Relaxed structures: AgGaSe2

Biaxial strain was applied to AgGaSe2 in the (001) plane. Positive strain is tensile. The atoms and the rest of the lattice relaxed, so that the only stress is the imposed one.

AgGaSe2 (I-42d), -1.2% biaxial strain in the (001) plane, relaxed in PBEsol:
{"group": "I-42d", "cell": {"a": 5.845, "c": 11.297}, "sites": [["Ag", "4a", 0, 0, 0], ["Ga", "4b", 0, 0, 0.5], ["Se", "8d", 0.2256, 0.75, 0.625]]}

AgGaSe2 (I-42d), -2.4% biaxial strain in the (001) plane, relaxed in PBEsol:
{"group": "I-42d", "cell": {"a": 5.774, "c": 11.488}, "sites": [["Ag", "4a", 0, 0, 0], ["Ga", "4b", 0, 0, 0.5], ["Se", "8d", 0.2263, 0.75, 0.625]]}

AgGaSe2 (I-42d), -3.6% biaxial strain in the (001) plane, relaxed in PBEsol:
{"group": "I-42d", "cell": {"a": 5.703, "c": 11.677}, "sites": [["Ag", "4a", 0, 0, 0], ["Ga", "4b", 0, 0, 0.5], ["Se", "8d", 0.2271, 0.75, 0.625]]}

AgGaSe2 (I-42d), -3.6% biaxial strain in the (001) plane, other dimensions held, relaxed in PBEsol:
{"group": "I-42d", "cell": {"a": 5.703, "c": 11.103}, "sites": [["Ag", "4a", 0, 0, 0], ["Ga", "4b", 0, 0, 0.5], ["Se", "8d", 0.227, 0.75, 0.625]]}
